Relaxed structures: SiSn

The amount of As in SiSn was varied, by putting it in place of one Sn atom (site 3 of 4) in cells of 32, 16 and 8 atoms. In each cell the atoms and the lattice relaxed.

As substituting for Sn (site 3 of 4) in SiSn (Pmm2), 6.25% As, relaxed in PBE (VASP):
{"group": "Fmm2", "cell": {"a": 8.593, "b": 16.99, "c": 24.209}, "sites": [["As", "4a", 0, 0, 0.1288], ["Si", "8b", 0.25, 0.25, 0.1907], ["Si", "8b", 0.25, 0.25, 0.4414], ["Si", "8c", 0, 0.124, 0.8141], ["Si", "8c", 0, 0.1248, 0.3153], ["Si", "8d", 0.2427, 0, 0.1866], ["Si", "8d", 0.2497, 0, 0.9406], ["Si", "16e", 0.2497, 0.1239, 0.9921], ["Sn", "4a", 0, 0, 0.3783], ["Sn", "4a", 0, 0, 0.6274], ["Sn", "4a", 0, 0, 0.8779], ["Sn", "8c", 0, 0.1219, 0.0557], ["Sn", "8c", 0, 0.1266, 0.5534], ["Sn", "8c", 0, 0.2487, 0.1295], ["Sn", "8c", 0, 0.2498, 0.878], ["Sn", "16e", 0.2478, 0.1237, 0.2522]]}

As substituting for Sn (site 3 of 4) in SiSn (Pmm2), 12.5% As, relaxed in PBE (VASP):
16
Lattice="-4.2561 4.2867 0 -4.2561 -4.2867 0 4.2561 0 11.9666" pbc="T T T"
Si -4.297 -2.143 1.444
Si -4.215 2.143 1.444
Sn -4.256 0 2.961
Sn 0 0 2.961
Si -2.128 -0.09 4.496
Si -6.384 0.09 4.496
As -2.128 -2.143 5.913
Sn -2.128 2.143 5.86
Sn -0.028 -2.143 7.653
Sn 0.028 2.143 7.653
Si -4.256 0 9.17
Si 0 0 9.17
Si -2.128 0.042 10.356
Si 2.128 -0.042 10.356
Sn -2.128 -2.143 11.831
Sn -2.128 2.143 11.934

As substituting for Sn (site 3 of 4) in SiSn (Pmm2), 25% As, spin-polarized, relaxed in PBE (VASP):
8
Lattice="4.1957 0 0 0 4.4083 0 0 0 11.5456" pbc="T T T"
Si 0 2.204 1.464
Sn 0 0 2.928
Si 2.098 0 4.489
As 2.098 2.204 5.605
Sn 0 2.204 7.298
Si 0 0 8.745
Si 2.098 0 9.971
Sn 2.098 2.204 11.454
